Relaxed structures: YSc3Pd4

In YSc3Pd4, every Pd atom was replaced by Cu, Zn or Ag. Each began in the structure of YSc3Pd4, and the atoms and the lattice relaxed within its symmetry.

YSc3Pd4 (P4/mmm), relaxed in PBEsol:
{"group": "P4/mmm", "cell": {"a": 4.664, "c": 6.722}, "sites": [["Pd", "4i", 0, 0.5, 0.2641], ["Sc", "1b", 0, 0, 0.5], ["Sc", "1c", 0.5, 0.5, 0], ["Sc", "1d", 0.5, 0.5, 0.5], ["Y", "1a", 0, 0, 0]]}

YSc3Zn4 (P4/mmm), relaxed in PBEsol:
{"group": "P4/mmm", "cell": {"a": 4.741, "c": 6.75}, "sites": [["Sc", "1b", 0, 0, 0.5], ["Sc", "1c", 0.5, 0.5, 0], ["Sc", "1d", 0.5, 0.5, 0.5], ["Y", "1a", 0, 0, 0], ["Zn", "4i", 0, 0.5, 0.2661]]}

YSc3Ag4 (P4/mmm), relaxed in PBEsol:
{"group": "P4/mmm", "cell": {"a": 4.842, "c": 6.921}, "sites": [["Ag", "4i", 0, 0.5, 0.2659], ["Sc", "1b", 0, 0, 0.5], ["Sc", "1c", 0.5, 0.5, 0], ["Sc", "1d", 0.5, 0.5, 0.5], ["Y", "1a", 0, 0, 0]]}

YSc3Cu4 (P4/mmm), held on the lattice of YSc3Pd4, relaxed in r2SCAN:
{"group": "P4/mmm", "cell": {"a": 4.71, "c": 6.771}, "sites": [["Cu", "4i", 0, 0.5, 0.2715], ["Sc", "1b", 0, 0, 0.5], ["Sc", "1c", 0.5, 0.5, 0], ["Sc", "1d", 0.5, 0.5, 0.5], ["Y", "1a", 0, 0, 0]]}

YSc3Cu4 (P4/mmm), held on the lattice of YSc3Pd4, relaxed in PBEsol:
{"group": "P4/mmm", "cell": {"a": 4.664, "c": 6.722}, "sites": [["Cu", "4i", 0, 0.5, 0.2702], ["Sc", "1b", 0, 0, 0.5], ["Sc", "1c", 0.5, 0.5, 0], ["Sc", "1d", 0.5, 0.5, 0.5], ["Y", "1a", 0, 0, 0]]}
